Relaxed structures: ZrTiTaN3

In ZrTiTaN3, one Ta atom in 4 was replaced by V, Hf or W. All runs used one cell of 24 atoms, in which the atoms and the lattice relaxed.

V substituting for Ta in ZrTiTaN3 (P3m1), 1 in 4, spin-polarized, relaxed in PBEsol (Quantum ESPRESSO):
{"group": "P3m1", "cell": {"a": 6.159, "c": 7.569}, "sites": [["N", "1a", 0, 0, 0.1821], ["N", "1b", "1/3", "2/3", 0.8249], ["N", "1c", "2/3", "1/3", 0.4971], ["N", "3d", 0.1649, 0.3298, 0.4965], ["N", "3d", 0.3332, 0.1666, 0.8176], ["N", "3d", 0.5, 0, 0.184], ["Ta", "3d", 0.006, 0.503, 0.6582], ["Ti", "1b", "1/3", "2/3", 0.3301], ["Ti", "3d", 0.3266, 0.1633, 0.3416], ["V", "1a", 0, 0, 0.6596], ["Zr", "1c", "2/3", "1/3", 0.0087], ["Zr", "3d", 0.1659, 0.3317, 0.0012]]}

Hf substituting for Ta in ZrTiTaN3 (P3m1), 1 in 4, relaxed in PBEsol (Quantum ESPRESSO):
{"group": "P3m1", "cell": {"a": 6.209, "c": 7.611}, "sites": [["Hf", "1a", 0, 0, 0.6573], ["N", "1a", 0, 0, 0.1844], ["N", "1b", "1/3", "2/3", 0.8168], ["N", "1c", "2/3", "1/3", 0.4881], ["N", "3d", 0.0005, 0.5002, 0.1826], ["N", "3d", 0.1688, 0.3375, 0.495], ["N", "3d", 0.333, 0.1665, 0.8256], ["Ta", "3d", 0.5048, 0.0097, 0.6587], ["Ti", "1b", "1/3", "2/3", 0.3403], ["Ti", "3d", 0.3382, 0.1691, 0.3352], ["Zr", "1c", "2/3", "1/3", 0.0041], ["Zr", "3d", 0.1668, 0.3336, 0.0059]]}

W substituting for Ta in ZrTiTaN3 (P3m1), 1 in 4, relaxed in PBEsol (Quantum ESPRESSO):
24
Lattice="6.1641 0.0052 -0.0098 -3.0776 5.3388 0.0145 -0.0121 0.0136 7.6343" pbc="T T T"
Zr 3.068 0.003 0.006
Zr 1.535 2.68 0.031
Zr 3.075 5.341 0.048
Zr 4.603 2.684 0.077
N 1.54 0.892 1.392
N 4.608 0.902 1.402
N -0.012 3.554 1.421
N 3.077 3.565 1.401
Ti 1.521 4.448 2.483
Ti 0.03 1.753 2.611
Ti 3.059 1.795 2.572
Ti -1.542 4.461 2.593
N 3.051 5.317 3.684
N 1.585 2.689 3.756
N 4.616 2.677 3.801
N 3.042 0.02 3.851
W 1.359 0.937 5.022
Ta 4.702 0.871 5.013
Ta 0.063 3.488 5.03
Ta 3.075 3.659 5.033
N 3.057 1.793 6.187
N -1.524 4.46 6.248
N 1.521 4.47 6.297
N -0.071 1.813 6.369
